Relaxed structures: LaFeO3

In LaFeO3, the spins of the Fe atoms were started parallel, alternating in sign from one plane of Fe to the next, or absent. The atoms, the lattice and the sizes of the moments relaxed in each state.

LaFeO3 (R-3c), spins ferromagnetic, relaxed in PBEsol (VASP):
{"group": "R-3c", "cell": {"a": 5.442, "c": 13.09}, "sites": [["Fe", "6b", 0, 0, 0], ["La", "6a", 0, 0, 0.25], ["O", "18e", 0, 0.4504, 0.75]]}

LaFeO3 (R-3c), spins alternating (0001) planes, relaxed in PBEsol (VASP):
{"group": "R-3c", "cell": {"a": 5.551, "c": 13.267}, "sites": [["Fe", "6b", 0, 0, 0], ["La", "6a", 0, 0, 0.25], ["O", "18e", 0, 0.4286, 0.75]]}

LaFeO3 (R-3c), no spin, relaxed in PBEsol (VASP):
{"group": "R-3c", "cell": {"a": 5.4, "c": 12.869}, "sites": [["Fe", "6b", 0, 0, 0], ["La", "6a", 0, 0, 0.25], ["O", "18e", 0, 0.4423, 0.75]]}
